Relaxed structures from a DFT study of Mo on Y's site in Y3Al5O12 (Ia-3d)

They can include metastable forms and reference structures, such as a clean host or a free molecule. Learned potentials proposed many of the starting structures, and made any amorphous part.

A periodic cell (Al40MoO96Y23, charge +1, atomic moments summing to 1.9 μB), relaxed in r2SCAN:
160
Lattice="0 0 -12.0104 0 12.0104 0 12.0104 0 0" pbc="T T T"
Al 0.005 -0.001 -11.998
Al 8.996 1.501 -11.999
Al 3.003 4.506 -12
Al 0.002 6.01 -12.008
Al 6.007 6.005 -12.007
Al 2.987 10.509 -11.97
Al 5.988 12.007 -12.005
O 5.379 1.778 -11.625
O 6.611 4.214 -11.635
O 0.613 7.811 -11.624
O 11.409 10.244 -11.641
O 7.778 0.367 -11.4
O 4.216 5.637 -11.387
O 10.229 6.373 -11.404
O 1.77 11.633 -11.273
O 9.633 2.618 -10.786
O 2.394 3.362 -10.785
O 8.419 8.644 -10.794
O 3.604 9.377 -10.774
Y 0.018 3.015 -10.513
Al 6.016 2.991 -10.509
Al 0.015 9.049 -10.509
Y 6.013 9.003 -10.507
O 0.373 5.396 -10.225
O 6.373 6.615 -10.214
O 5.61 11.401 -10.212
O 11.76 0.608 -10.143
O 3.253 1.135 -9.616
O 8.654 4.787 -9.607
O 2.616 7.24 -9.597
O 9.402 10.807 -9.617
O 7.234 2.391 -9.375
O 4.778 3.559 -9.383
O 10.832 8.419 -9.373
O 1.232 9.747 -9.385
Al 4.476 0 -9.008
Y 7.506 -0.001 -9.008
Al 10.536 0 -9.008
Al 2.997 2.99 -9.006
Al 9.025 2.998 -9.004
Al 1.497 6.005 -9.008
Y 4.502 6.005 -9.007
Al 7.517 6.005 -9.008
Y 10.518 6.006 -9.007
Al 2.998 9.02 -9.009
Al 9.025 9.013 -9.011
Mo 1.501 12.009 -9.007
O 1.233 2.266 -8.631
O 10.831 3.593 -8.642
O 4.778 8.452 -8.632
O 7.234 9.619 -8.641
O 9.402 1.204 -8.399
O 2.617 4.771 -8.418
O 8.654 7.224 -8.408
O 3.253 10.875 -8.4
O 11.76 11.402 -7.872
O 5.611 0.609 -7.804
O 6.373 5.396 -7.802
O 0.374 6.615 -7.79
Al 0.015 2.963 -7.507
Y 6.013 3.007 -7.509
Y 0.018 8.995 -7.502
Al 6.016 9.019 -7.507
O 3.604 2.633 -7.241
O 8.418 3.366 -7.221
O 2.395 8.649 -7.23
O 9.633 9.393 -7.23
O 1.77 0.377 -6.743
O 10.229 5.638 -6.611
O 4.216 6.374 -6.628
O 7.779 11.643 -6.617
O 11.409 1.767 -6.375
O 0.612 4.2 -6.391
O 6.611 7.796 -6.38
O 5.379 10.232 -6.39
Al 0.005 0.001 -6.017
Al 5.988 0.003 -6.01
Al 2.987 1.501 -6.046
Y 8.999 1.499 -6.001
Y 3.005 4.501 -6.002
Al 9.016 4.504 -6.004
Al 0.002 6.001 -6.008
Al 6.007 6.006 -6.008
Al 3.003 7.504 -6.016
Y 9.013 7.511 -6.005
Y 2.985 10.505 -5.992
Al 8.997 10.509 -6.016
O 6.594 1.787 -5.642
O 5.396 4.218 -5.641
O 11.413 7.801 -5.636
O 0.608 10.233 -5.646
O 4.181 0.365 -5.415
O 7.796 5.637 -5.407
O 1.788 6.371 -5.409
O 10.235 11.635 -5.449
O 2.39 2.616 -4.808
O 9.617 3.367 -4.789
O 3.6 8.639 -4.799
O 8.402 9.383 -4.794
Al 5.997 3.004 -4.504
Y 12.008 3.006 -4.507
Al -0.001 9.018 -4.502
Y 6 9.008 -4.508
O 0.386 0.589 -4.237
O 11.645 5.398 -4.22
O 5.633 6.609 -4.221
O 6.358 11.411 -4.221
O 8.64 1.206 -3.612
O 3.368 4.787 -3.61
O 9.38 7.224 -3.607
O 2.629 10.793 -3.611
O 4.784 2.397 -3.37
O 7.217 3.601 -3.371
O 1.213 8.412 -3.368
O 10.797 9.631 -3.371
Al 1.505 0 -3.002
Y 4.494 0 -3.002
Al 7.496 0 -3.003
Y 10.51 0 -3.002
Al 3 3 -3.007
Al 9.006 2.999 -3.002
Y 1.501 6.005 -3.003
Al 4.501 6.005 -3.003
Y 7.506 6.005 -3.003
Al 10.511 6.005 -3.002
Al 3 9.01 -2.998
Al 9.006 9.011 -3.003
O 10.797 2.379 -2.634
O 1.214 3.598 -2.637
O 7.217 8.409 -2.635
O 4.784 9.614 -2.635
O 2.629 1.217 -2.393
O 9.38 4.787 -2.398
O 3.367 7.223 -2.396
O 8.639 10.804 -2.393
O 6.358 0.6 -1.784
O 5.633 5.401 -1.784
O 11.645 6.612 -1.784
O 0.386 11.422 -1.769
Al -0.001 2.992 -1.503
Y 6 3.003 -1.497
Al 5.997 9.006 -1.501
Y 12.008 9.004 -1.498
O 8.402 2.627 -1.211
O 3.6 3.371 -1.206
O 9.617 8.643 -1.216
O 2.39 9.394 -1.197
O 10.235 0.376 -0.556
O 1.789 5.639 -0.596
O 7.796 6.373 -0.599
O 4.181 11.645 -0.589
O 0.608 1.778 -0.359
O 11.412 4.209 -0.368
O 5.396 7.792 -0.364
O 6.594 10.224 -0.363
Y 2.984 1.506 -0.012
Y 9.012 4.5 0
Y 3.004 7.51 -0.004
Al 9.016 7.506 -0.001
Y 9 10.511 -0.004

A periodic cell (Al40MoO96Y23, charge -1), relaxed in r2SCAN:
160
Lattice="0 0 -12.0104 0 12.0104 0 12.0104 0 0" pbc="T T T"
Al 9 1.5 -12.003
Y 9.024 4.498 -11.998
Al 0.006 5.999 -12.001
Al 6.011 6.001 -12.009
Y 3.003 7.507 -12.004
Al 2.983 10.505 -11.984
Y 9.009 10.511 -12.004
Al 5.986 12.007 -12.001
Al 12.006 12.008 -11.981
Y 2.952 1.479 -11.947
O 5.411 1.784 -11.639
O 6.614 4.214 -11.639
O 0.605 7.8 -11.645
O 11.381 10.225 -11.643
O 7.784 0.364 -11.405
O 4.224 5.632 -11.408
O 10.227 6.376 -11.403
O 1.738 11.604 -11.403
O 9.601 2.631 -10.792
O 2.397 3.387 -10.786
O 8.41 8.638 -10.795
O 3.632 9.374 -10.793
Y 0.05 2.939 -10.486
Al 6.012 2.995 -10.507
Al 0.021 9.035 -10.511
Y 6.005 9.013 -10.507
O 11.635 0.665 -10.212
O 0.38 5.411 -10.222
O 6.383 6.607 -10.222
O 5.627 11.399 -10.213
O 3.377 1.204 -9.673
O 8.652 4.788 -9.605
O 2.648 7.218 -9.617
O 9.386 10.805 -9.618
O 7.228 2.397 -9.372
O 4.795 3.6 -9.38
O 10.819 8.421 -9.376
O 1.267 9.62 -9.412
Al 4.464 0 -9.008
Y 7.506 -0.001 -9.008
Al 10.548 0.001 -9.008
Al 3.006 2.973 -9.006
Al 9.026 2.993 -9.005
Al 1.514 6.005 -9.007
Y 4.508 6.004 -9.007
Al 7.519 6.005 -9.007
Y 10.53 6.006 -9.006
Al 3.01 9.033 -9.009
Al 9.027 9.017 -9.009
Mo 1.501 11.993 -8.993
O 1.263 2.396 -8.603
O 10.816 3.592 -8.637
O 4.797 8.408 -8.635
O 7.228 9.613 -8.644
O 9.385 1.206 -8.398
O 2.649 4.792 -8.397
O 8.652 7.222 -8.409
O 3.384 10.799 -8.342
O 5.627 0.609 -7.802
O 6.382 5.402 -7.793
O 0.38 6.598 -7.792
O 11.629 11.345 -7.797
Al 0.019 2.977 -7.503
Y 6.004 2.996 -7.509
Al 6.013 9.014 -7.508
Y 0.053 9.073 -7.526
O 3.631 2.634 -7.222
O 8.409 3.371 -7.219
O 2.398 8.62 -7.229
O 9.6 9.379 -7.222
O 1.736 0.403 -6.617
O 10.227 5.634 -6.611
O 4.225 6.377 -6.606
O 7.784 11.646 -6.61
O 11.38 1.785 -6.371
O 0.603 4.211 -6.368
O 6.614 7.795 -6.376
O 5.413 10.225 -6.376
Y 2.95 10.529 -6.07
Al 5.986 0.002 -6.014
Al 12.003 0.002 -6.03
Al 2.981 1.503 -6.032
Y 9.008 1.499 -6.011
Y 3.002 4.501 -6.012
Al 9.013 4.504 -6.005
Al 0.006 6.011 -6.013
Al 6.011 6.008 -6.006
Al 3.007 7.51 -6.003
Y 9.024 7.512 -6.016
Al 9 10.511 -6.011
O 11.41 7.8 -5.65
O 6.602 1.787 -5.636
O 5.405 4.221 -5.635
O 0.605 10.232 -5.617
O 4.194 0.369 -5.417
O 7.798 5.638 -5.401
O 1.794 6.373 -5.397
O 10.216 11.638 -5.405
O 2.398 2.636 -4.797
O 9.607 3.372 -4.785
O 3.603 8.653 -4.797
O 8.398 9.378 -4.792
Y -0.001 2.996 -4.505
Al 5.999 3.001 -4.503
Y 5.989 9.019 -4.509
Al 12.005 9.005 -4.508
O 0.354 0.61 -4.215
O 11.64 5.407 -4.219
O 5.636 6.609 -4.217
O 6.36 11.412 -4.219
O 8.63 1.214 -3.604
O 3.372 4.786 -3.601
O 9.376 7.22 -3.607
O 2.622 10.795 -3.595
O 4.785 2.395 -3.373
O 7.214 3.606 -3.369
O 1.208 8.399 -3.371
O 10.788 9.608 -3.374
Al 1.488 -0.001 -3.002
Y 4.482 -0.001 -3.003
Al 7.494 -0.001 -3.002
Y 10.504 0 -3.001
Al 2.996 2.993 -2.996
Al 9.002 3.001 -2.999
Y 1.501 6.004 -3.002
Al 4.504 6.003 -3.003
Y 7.506 6.005 -3.003
Al 10.509 6.005 -3.001
Al 2.996 9.015 -3.009
Al 9.002 9.009 -3.005
O 10.788 2.401 -2.629
O 1.208 3.609 -2.634
O 7.215 8.403 -2.636
O 4.786 9.614 -2.631
O 2.622 1.214 -2.408
O 9.376 4.79 -2.397
O 3.372 7.221 -2.405
O 8.63 10.796 -2.399
O 6.36 0.598 -1.786
O 5.637 5.398 -1.787
O 11.64 6.603 -1.783
O 0.353 11.4 -1.789
Y 5.989 2.99 -1.495
Al 12.006 3.003 -1.495
Y 0 9.014 -1.499
Al 6 9.007 -1.501
O 8.398 2.632 -1.212
O 3.603 3.356 -1.208
O 9.607 8.638 -1.219
O 2.399 9.371 -1.208
O 10.217 0.372 -0.597
O 1.794 5.636 -0.607
O 7.798 6.371 -0.604
O 4.196 11.64 -0.588
O 0.605 1.778 -0.384
O 11.41 4.21 -0.354
O 5.405 7.787 -0.37
O 6.603 10.221 -0.369
Al 3.007 4.497 -0.001
Al 9.013 7.505 0.001

A periodic cell (Al40MoO96Y23, atomic moments summing to 2.8 μB), relaxed in r2SCAN:
160
Lattice="0 0 -12.0104 0 12.0104 0 12.0104 0 0" pbc="T T T"
Y 2.977 1.501 -11.997
Al 9.007 1.499 -11.997
Y 9.017 4.498 -12.006
Al 2.994 10.5 -11.973
Y 9.012 10.509 -12.004
Al 0.013 12.006 -11.967
Al 5.992 12.008 -12.004
O 0.597 7.775 -11.668
O 5.388 1.78 -11.627
O 6.617 4.209 -11.643
O 11.413 10.221 -11.625
O 7.786 0.366 -11.402
O 4.232 5.631 -11.416
O 10.224 6.369 -11.411
O 1.776 11.606 -11.29
O 9.618 2.627 -10.786
O 2.419 3.379 -10.798
O 8.406 8.641 -10.801
O 3.627 9.361 -10.79
Y 0.026 3.007 -10.484
Al 6.014 2.996 -10.508
Y 6.006 9 -10.511
Al 12 8.969 -10.519
O 11.732 0.659 -10.158
O 0.376 5.408 -10.223
O 6.381 6.612 -10.225
O 5.618 11.406 -10.215
O 3.283 1.181 -9.593
O 8.636 4.79 -9.617
O 2.667 7.189 -9.632
O 9.403 10.808 -9.618
O 7.229 2.391 -9.372
O 4.789 3.583 -9.381
O 10.775 8.388 -9.385
O 1.225 9.441 -9.394
Mo 1.583 0 -9.008
Al 4.48 0 -9.008
Y 7.518 0 -9.009
Al 10.561 0 -9.008
Al 2.984 3.033 -8.994
Al 9.015 3.002 -9.005
Al 1.513 6.005 -9.008
Y 4.516 6.006 -9.008
Al 7.511 6.005 -9.008
Y 10.511 6.006 -9.008
Al 2.984 8.977 -9.022
Al 9.015 9.008 -9.012
O 1.225 2.569 -8.623
O 10.775 3.623 -8.631
O 4.789 8.428 -8.635
O 7.229 9.619 -8.645
O 9.403 1.203 -8.399
O 2.667 4.821 -8.385
O 8.636 7.22 -8.399
O 3.283 10.83 -8.424
O 11.732 11.352 -7.858
O 5.618 0.604 -7.801
O 6.381 5.399 -7.792
O 0.376 6.603 -7.794
Y 6.006 3.01 -7.506
Al 12 3.041 -7.498
Y 0.026 9.005 -7.532
Al 6.015 9.014 -7.508
O 3.627 2.649 -7.227
O 8.406 3.37 -7.216
O 2.419 8.632 -7.218
O 9.618 9.384 -7.23
O 1.776 0.404 -6.726
O 10.224 5.642 -6.605
O 4.232 6.38 -6.6
O 7.786 11.644 -6.615
O 11.413 1.789 -6.391
O 6.617 7.801 -6.374
O 5.388 10.23 -6.389
O 0.597 4.235 -6.348
Al 0.013 0.004 -6.049
Al 5.992 0.003 -6.012
Al 2.994 1.51 -6.043
Y 9.012 1.502 -6.013
Y 3.005 4.511 -6.005
Al 9.013 4.506 -6.002
Al 0.004 6.015 -6
Al 6.012 6.008 -6.002
Al 3.018 7.509 -5.997
Y 9.017 7.512 -6.011
Y 2.977 10.51 -6.019
Al 9.007 10.512 -6.019
O 6.602 1.784 -5.641
O 5.407 4.221 -5.631
O 11.413 7.802 -5.639
O 0.624 10.234 -5.648
O 4.189 0.366 -5.416
O 7.798 5.639 -5.397
O 1.796 6.383 -5.393
O 10.24 11.642 -5.447
O 2.395 2.625 -4.805
O 9.619 3.368 -4.79
O 3.613 8.652 -4.788
O 8.41 9.389 -4.792
Y 0.004 3.003 -4.503
Al 6.006 2.999 -4.505
Al 0.008 9.02 -4.513
Y 6.003 9.013 -4.506
O 0.381 0.593 -4.239
O 11.642 5.406 -4.215
O 5.64 6.615 -4.214
O 6.364 11.411 -4.221
O 8.644 1.206 -3.613
O 3.372 4.787 -3.607
O 9.379 7.226 -3.607
O 2.629 10.795 -3.607
O 4.789 2.392 -3.377
O 7.223 3.597 -3.37
O 1.216 8.412 -3.371
O 10.802 9.629 -3.378
Al 1.5 0 -3.003
Y 4.495 0 -3.002
Al 7.501 0 -3.003
Y 10.516 0.001 -3.003
Al 3.003 2.997 -3.008
Al 9.012 2.997 -3.001
Y 1.5 6.005 -3.003
Al 4.505 6.005 -3.003
Y 7.511 6.005 -3.003
Al 10.508 6.005 -3.003
Al 3.003 9.013 -2.997
Al 9.012 9.014 -3.005
O 10.802 2.382 -2.628
O 1.216 3.598 -2.635
O 7.224 8.413 -2.636
O 4.789 9.619 -2.629
O 2.629 1.215 -2.398
O 9.379 4.785 -2.401
O 3.372 7.223 -2.4
O 8.644 10.804 -2.393
O 6.364 0.601 -1.785
O 5.64 5.395 -1.792
O 11.642 6.604 -1.791
O 0.381 11.418 -1.767
Al 0.008 2.99 -1.493
Y 6.003 2.998 -1.5
Y 0.004 9.008 -1.503
Al 6.006 9.011 -1.501
O 8.41 2.622 -1.214
O 3.612 3.359 -1.218
O 9.619 8.642 -1.217
O 2.395 9.385 -1.201
O 10.239 0.369 -0.559
O 1.796 5.627 -0.613
O 7.798 6.371 -0.609
O 4.189 11.645 -0.589
O 0.624 1.777 -0.358
O 11.413 4.209 -0.367
O 5.407 7.789 -0.375
O 6.602 10.227 -0.364
Al 3.018 4.501 -0.009
Al 0.004 5.995 -0.006
Al 6.012 6.002 -0.004
Y 3.005 7.5 -0.001
Al 9.012 7.505 -0.004

A periodic cell (Al40MoO96Y23, charge +2, atomic moments summing to 0.9 μB), relaxed in r2SCAN:
160
Lattice="0 0 -12.0104 0 12.0104 0 12.0104 0 0" pbc="T T T"
Al 8.999 1.5 -11.997
Al 3 4.502 -11.989
Al 3.009 10.499 -11.971
O 11.415 10.239 -11.664
O 5.359 1.772 -11.611
O 6.608 4.209 -11.636
O 0.612 7.81 -11.619
O 7.777 0.367 -11.398
O 4.211 5.636 -11.381
O 10.231 6.373 -11.406
O 1.824 11.635 -11.217
O 9.653 2.604 -10.779
O 2.395 3.346 -10.771
O 8.42 8.645 -10.796
O 3.596 9.355 -10.78
Y 0.017 3.039 -10.521
Al 6.013 2.99 -10.507
Y 6.016 8.995 -10.513
Al 12.003 9.049 -10.52
O 0.365 5.385 -10.224
O 6.365 6.618 -10.212
O 5.598 11.408 -10.216
O 11.826 0.486 -10.139
O 8.648 4.785 -9.609
O 2.593 7.246 -9.592
O 9.415 10.804 -9.612
O 3.185 1.132 -9.494
O 7.235 2.39 -9.375
O 4.77 3.548 -9.381
O 10.831 8.412 -9.37
O 1.177 9.804 -9.383
Mo 1.5 0 -9.007
Al 4.482 0.002 -9.009
Y 7.506 0.001 -9.009
Al 10.53 0.002 -9.009
Al 2.991 3.011 -8.989
Al 9.023 3.003 -9.004
Al 1.483 6.006 -9.008
Y 4.493 6.006 -9.008
Al 7.511 6.006 -9.008
Y 10.503 6.006 -9.008
Al 2.992 9 -9.028
Al 9.023 9.01 -9.013
O 1.178 2.209 -8.632
O 10.831 3.6 -8.646
O 4.77 8.466 -8.635
O 7.236 9.621 -8.642
O 3.185 10.882 -8.526
O 9.414 1.209 -8.405
O 2.592 4.766 -8.424
O 8.648 7.227 -8.407
O 11.827 11.528 -7.878
O 5.597 0.604 -7.801
O 6.365 5.395 -7.805
O 0.365 6.628 -7.792
Y 6.016 3.017 -7.504
Al 12.003 2.964 -7.496
Y 0.017 8.973 -7.495
Al 6.013 9.023 -7.509
O 3.597 2.656 -7.236
O 8.419 3.366 -7.221
O 2.396 8.667 -7.245
O 9.654 9.408 -7.237
O 1.824 0.375 -6.801
O 10.231 5.639 -6.61
O 4.211 6.377 -6.636
O 7.777 11.645 -6.619
O 11.416 1.773 -6.353
O 0.611 4.203 -6.398
O 6.608 7.803 -6.381
O 5.358 10.24 -6.404
Al 0.01 0.021 -5.997
Al 5.989 0.006 -6.007
Al 3.009 1.512 -6.046
Y 8.996 1.505 -5.992
Y 3.003 4.508 -5.991
Al 9.014 4.508 -6.003
Al 0.001 6.002 -6.006
Al 6.005 6.01 -6.008
Al 3 7.51 -6.027
Y 9.012 7.508 -6.006
Y 2.984 10.499 -5.968
Al 8.999 10.513 -6.019
O 0.606 10.248 -5.664
O 6.592 1.789 -5.643
O 5.395 4.224 -5.637
O 11.415 7.807 -5.636
O 10.242 11.639 -5.462
O 4.18 0.362 -5.408
O 7.794 5.642 -5.409
O 1.787 6.379 -5.416
O 2.39 2.611 -4.807
O 9.616 3.373 -4.786
O 3.597 8.639 -4.804
O 8.404 9.384 -4.8
Al 5.998 3.007 -4.501
Y 12.009 3.019 -4.5
Al 0.001 9.03 -4.507
Y 6 9.009 -4.505
O 0.409 0.585 -4.243
O 11.647 5.399 -4.221
O 5.63 6.614 -4.222
O 6.364 11.41 -4.224
O 8.647 1.205 -3.615
O 3.365 4.788 -3.611
O 9.382 7.225 -3.612
O 2.636 10.795 -3.625
O 4.781 2.399 -3.37
O 7.218 3.601 -3.367
O 1.214 8.419 -3.376
O 10.801 9.639 -3.373
Al 1.519 0.001 -3.003
Y 4.509 0.002 -3.002
Al 7.501 0.001 -3.003
Y 10.519 0.002 -3.002
Al 3.001 3.003 -3.007
Al 9.007 3.002 -2.999
Y 1.501 6.005 -3.004
Al 4.501 6.006 -3.003
Y 7.506 6.006 -3.004
Al 10.511 6.007 -3.003
Al 3.001 9.008 -2.998
Al 9.007 9.011 -3.007
O 10.801 2.374 -2.633
O 1.215 3.593 -2.63
O 7.218 8.412 -2.639
O 4.781 9.614 -2.636
O 2.636 1.217 -2.381
O 9.382 4.788 -2.395
O 3.365 7.224 -2.396
O 8.647 10.807 -2.391
O 6.365 0.602 -1.782
O 5.63 5.397 -1.784
O 11.648 6.613 -1.785
O 0.409 11.427 -1.763
Al 0.002 2.981 -1.499
Y 5.999 3.002 -1.501
Al 5.998 9.006 -1.505
Y 12.009 8.993 -1.505
O 8.404 2.628 -1.206
O 3.597 3.373 -1.202
O 9.617 8.639 -1.221
O 2.391 9.4 -1.199
O 1.787 5.633 -0.59
O 7.794 6.37 -0.598
O 4.181 11.649 -0.596
O 10.242 0.374 -0.544
O 11.415 4.205 -0.37
O 5.395 7.789 -0.37
O 6.593 10.224 -0.363
O 0.606 1.764 -0.342
Y 2.985 1.513 -0.036
Y 9.013 4.504 0.001
Al 0.001 6.01 0
Al 6.005 6.002 0.001
Y 3.003 7.503 -0.015
Al 9.014 7.504 -0.004
Y 8.997 10.507 -0.014
Al 0.011 11.992 -0.008
Al 5.989 12.007 0.001

A periodic cell (Al40MoO96Y23, charge +1, atomic moments summing to 1.9 μB), relaxed in r2SCAN:
160
Lattice="0 0 -12.0104 0 12.0104 0 12.0104 0 0" pbc="T T T"
Al 12.002 0.003 -12.006
Al 8.994 1.502 -12.001
Al 3.004 4.507 -11.999
Al 0.003 6.009 -12.007
Al 6.007 6.005 -12.007
Al 2.994 10.505 -11.971
Al 5.987 12.008 -12.005
O 5.377 1.778 -11.626
O 6.608 4.214 -11.633
O 0.614 7.813 -11.624
O 11.406 10.245 -11.645
O 7.778 0.367 -11.4
O 4.216 5.638 -11.385
O 10.23 6.374 -11.404
O 1.769 11.622 -11.256
O 9.633 2.617 -10.787
O 2.396 3.361 -10.788
O 8.421 8.645 -10.795
O 3.607 9.374 -10.774
Y 0.02 3.014 -10.507
Al 6.014 2.99 -10.508
Al 0.008 9.047 -10.515
Y 6.017 9.002 -10.51
O 11.752 0.601 -10.162
O 0.376 5.399 -10.223
O 6.374 6.617 -10.215
O 5.61 11.402 -10.212
O 3.237 1.119 -9.621
O 8.653 4.788 -9.61
O 2.615 7.244 -9.595
O 9.404 10.807 -9.618
O 7.233 2.391 -9.375
O 4.772 3.548 -9.382
O 10.835 8.421 -9.373
O 1.234 9.76 -9.4
Mo 1.501 11.947 -9.08
Y 7.507 0.001 -9.008
Al 10.539 0.002 -9.011
Al 2.983 2.988 -9.001
Al 9.024 3 -9.005
Al 1.498 6.008 -9.005
Y 4.504 6.002 -9.008
Al 7.517 6.006 -9.009
Y 10.518 6.003 -9.007
Al 3.01 9.015 -9.006
Al 9.026 9.014 -9.012
Al 4.474 12.008 -9.006
O 1.228 2.296 -8.637
O 10.825 3.598 -8.64
O 4.783 8.447 -8.633
O 7.236 9.62 -8.643
O 9.406 1.204 -8.4
O 2.622 4.778 -8.417
O 8.656 7.225 -8.409
O 3.26 10.86 -8.407
O 11.78 11.401 -7.892
O 5.608 0.609 -7.804
O 6.372 5.396 -7.804
O 0.373 6.618 -7.789
Al 0.017 2.969 -7.509
Y 6.009 3.005 -7.509
Y 0.017 8.994 -7.5
Al 6.019 9.02 -7.507
O 3.601 2.632 -7.238
O 8.418 3.367 -7.222
O 2.392 8.65 -7.234
O 9.636 9.394 -7.232
O 1.775 0.374 -6.7
O 10.229 5.64 -6.61
O 4.216 6.378 -6.629
O 7.781 11.645 -6.618
O 11.412 1.77 -6.376
O 0.612 4.204 -6.388
O 6.612 7.797 -6.381
O 5.381 10.233 -6.392
Al 0.022 0.009 -6.019
Al 5.991 0.005 -6.008
Al 2.987 1.501 -6.037
Y 9.005 1.5 -6.004
Y 3.004 4.503 -6.003
Al 9.015 4.504 -6.005
Al 0.002 6.002 -6.005
Al 6.006 6.007 -6.009
Al 3.002 7.508 -6.016
Y 9.011 7.512 -6.005
Y 2.983 10.515 -5.996
Al 9.001 10.511 -6.019
O 6.597 1.788 -5.642
O 5.395 4.219 -5.641
O 11.411 7.803 -5.637
O 0.606 10.232 -5.649
O 10.242 11.637 -5.46
O 4.192 0.37 -5.409
O 7.795 5.638 -5.407
O 1.788 6.375 -5.408
O 2.393 2.623 -4.803
O 9.618 3.368 -4.79
O 3.599 8.644 -4.799
O 8.406 9.386 -4.795
Y 0 3.006 -4.505
Al 5.999 3.006 -4.505
Y 6.001 9.01 -4.509
Al 12.009 9.021 -4.502
O 0.38 0.593 -4.228
O 11.646 5.4 -4.219
O 5.633 6.612 -4.221
O 6.362 11.409 -4.221
O 8.641 1.206 -3.613
O 3.368 4.792 -3.608
O 9.381 7.225 -3.607
O 2.627 10.797 -3.609
O 4.786 2.4 -3.369
O 7.219 3.603 -3.371
O 1.213 8.414 -3.369
O 10.798 9.635 -3.371
Al 1.505 0.005 -3
Y 4.495 0.004 -3.006
Al 7.497 0 -3.002
Y 10.509 0.003 -3.006
Al 3.002 3.005 -3.007
Al 9.008 3.001 -3.003
Y 1.502 6.007 -3.002
Al 4.503 6.01 -3.002
Y 7.507 6.007 -3.004
Al 10.512 6.007 -3.001
Al 3 9.014 -3
Al 9.007 9.012 -3.004
O 10.797 2.382 -2.631
O 1.215 3.601 -2.634
O 7.217 8.411 -2.636
O 4.783 9.617 -2.635
O 2.631 1.22 -2.391
O 9.38 4.788 -2.398
O 3.367 7.228 -2.395
O 8.639 10.804 -2.392
O 6.358 0.599 -1.784
O 5.634 5.402 -1.784
O 11.647 6.614 -1.783
O 0.389 11.424 -1.763
Al 0.001 2.994 -1.501
Y 6.002 3.003 -1.498
Al 5.997 9.007 -1.503
Y 12.008 9.003 -1.5
O 8.4 2.629 -1.212
O 3.602 3.373 -1.206
O 9.618 8.643 -1.217
O 2.389 9.396 -1.196
O 10.229 0.376 -0.564
O 1.79 5.641 -0.595
O 7.797 6.372 -0.599
O 4.178 11.647 -0.587
O 0.611 1.775 -0.359
O 11.414 4.21 -0.366
O 5.395 7.793 -0.366
O 6.592 10.225 -0.364
Y 2.987 1.511 -0.017
Y 9.014 4.499 0.001
Y 3.005 7.509 -0.006
Al 9.016 7.506 -0.003
Y 8.996 10.511 -0.008
